Relaxed structures: Cu2S3O12

In Cu2S3O12, one Cu atom in 4 (site 2 of 2) was replaced by Ni, Zn or Cd. All runs used one cell of 34 atoms, in which the atoms and the lattice relaxed.

Cu2S3O12 (R-3), relaxed in PBE (VASP):
{"group": "R-3", "cell": {"a": 8.263, "c": 22.798}, "sites": [["Cu", "6c", 0, 0, 0.1477], ["Cu", "6c", 0, 0, 0.3436], ["O", "18f", 0.0345, 0.8261, 0.0887], ["O", "18f", 0.035, 0.2218, 0.1954], ["O", "18f", 0.0836, 0.8514, 0.7021], ["O", "18f", 0.0851, 0.8642, 0.3996], ["S", "18f", 0.0056, 0.2959, 0.2512]]}

Ni substituting for Cu (site 2 of 2) in Cu2S3O12 (R-3), 1 in 4, relaxed in PBE (VASP):
{"group": "R3", "cell": {"a": 8.17, "c": 22.58}, "sites": [["Cu", "3a", 0, 0, 0.1434], ["Cu", "3a", 0, 0, 0.6576], ["Cu", "3a", 0, 0, 0.8509], ["Ni", "3a", 0, 0, 0.3443], ["O", "9b", 0.0402, 0.821, 0.1957], ["O", "9b", 0.0592, 0.2214, 0.0857], ["O", "9b", 0.0859, 0.2384, 0.7021], ["O", "9b", 0.0927, 0.2189, 0.3984], ["O", "9b", 0.1277, 0.4394, 0.4724], ["O", "9b", 0.1542, 0.6958, 0.5792], ["O", "9b", 0.1962, 0.7545, 0.9654], ["O", "9b", 0.2004, 0.76, 0.2694], ["S", "9b", 0.0076, 0.7161, 0.2518], ["S", "9b", 0.0364, 0.3625, 0.4146]]}

Zn substituting for Cu (site 2 of 2) in Cu2S3O12 (R-3), 1 in 4, relaxed in PBE (VASP):
{"group": "R3", "cell": {"a": 8.278, "c": 22.474}, "sites": [["Cu", "3a", 0, 0, 0.1479], ["Cu", "3a", 0, 0, 0.6537], ["Cu", "3a", 0, 0, 0.8523], ["O", "9b", 0.0271, 0.8042, 0.193], ["O", "9b", 0.0284, 0.221, 0.8086], ["O", "9b", 0.0374, 0.2059, 0.0863], ["O", "9b", 0.091, 0.5205, 0.0712], ["O", "9b", 0.0911, 0.2326, 0.7007], ["O", "9b", 0.166, 0.7202, 0.5759], ["O", "9b", 0.1792, 0.7455, 0.9638], ["O", "9b", 0.2011, 0.755, 0.2644], ["S", "9b", 0.0036, 0.7052, 0.251], ["S", "9b", 0.0078, 0.292, 0.7498], ["Zn", "3a", 0, 0, 0.3521]]}

Cd substituting for Cu (site 2 of 2) in Cu2S3O12 (R-3), 1 in 4, relaxed in PBE (VASP):
{"group": "R3", "cell": {"a": 8.36, "c": 22.741}, "sites": [["Cd", "3a", 0, 0, 0.3564], ["Cu", "3a", 0, 0, 0.1491], ["Cu", "3a", 0, 0, 0.6529], ["Cu", "3a", 0, 0, 0.8523], ["O", "9b", 0.0258, 0.1991, 0.087], ["O", "9b", 0.0353, 0.8095, 0.194], ["O", "9b", 0.0624, 0.2246, 0.8071], ["O", "9b", 0.071, 0.5115, 0.0793], ["O", "9b", 0.0901, 0.2327, 0.6987], ["O", "9b", 0.168, 0.751, 0.9621], ["O", "9b", 0.1689, 0.7324, 0.5709], ["O", "9b", 0.2001, 0.7508, 0.2639], ["S", "9b", 0.0047, 0.6999, 0.2493], ["S", "9b", 0.0193, 0.2889, 0.751]]}
